RbK2NaCl4 (P2/m)

This crystal was built from RbK2NaI4 (P2/m) by replacing I by Cl.

Our DFT code relaxed the cell in r2SCAN, with our DFT code's soft PAW datasets, plane waves to 500 eV, Gaussian smearing of 0.02 eV. That geometry also served for G0W0@r2SCAN (VASP). A copy was also relaxed with PBEsol (our DFT code).

Computing times, on virtual CPUs of a shared AMD EPYC server
Method | k-points | One run
r2SCAN (our DFT code) | 4×6×3 | 42 s on 1 CPU
PBEsol (our DFT code) | 4×6×3 | 28 s on 1 CPU
rSCAN (VASP) | 4×6×3 | not given
TM (VASP) | 4×6×3 | not given
HSE06 (our DFT code) | 2×4×2 | 59 s on 1 CPU
HSE12s (VASP) | 2×4×2 | not given
G0W0@r2SCAN (VASP) | 2×3×2 | not given
QSGW (VASP) | 1×2×1 | not given
One run is the wall time to compute the 8-atom cell from scratch, at fixed geometry with those k-points, plus any analysis of its bands, orbitals and charges, which differs between methods. Semilocal runs correct the energies, forces and stresses of HSE06 (our DFT code) and HSE12s (VASP) for a coarse k-mesh, and a single run's time leaves them out.

The G0W0@r2SCAN gap is rough, as its basis and k-mesh aren't fully converged.

The crystal is monoclinic (P2/m). Its primitive cell in fractional coordinates:
a, b, c = 7.614, 4.405, 7.67 Å; α, β, γ = 90°, 109.3°, 90°
Na 0 0.5 0.5
K 0.5 0.5 0
K 0.5 0 0.5
Rb 0 0 0
Cl 0.2382 0 0.7297
Cl 0.7618 0 0.2703
Cl 0.248 0.5 0.2704
Cl 0.752 0.5 0.7296

Property | r2SCAN | G0W0@r2SCAN | PBEsol
Band gap (eV) | 5.55 | 8.04 | 4.82
Formation energy (eV/atom) | −2.164 | n/a | −1.931
Volume per atom (Å³) | 30.35 | n/a | 29.66
Mean static permittivity | 7.0 | n/a | 7.6
Bulk modulus (GPa) | n/a | n/a | 19
Harmonic-mean electron mass (m_e) | 0.445 | n/a | 0.430

In r2SCAN the gap is direct; the valence edge is mainly Cl p; the conduction edge is mainly K s and Cl s. QSGW tends to overestimate gaps. The self-consistent QSGW in the program VASP gives a band gap of 8.84 eV. LDA in the program VASP disagrees on the volume per atom, giving 27.53 Å³.

At 0 K, r2SCAN finds no imaginary vibration at the zone centre.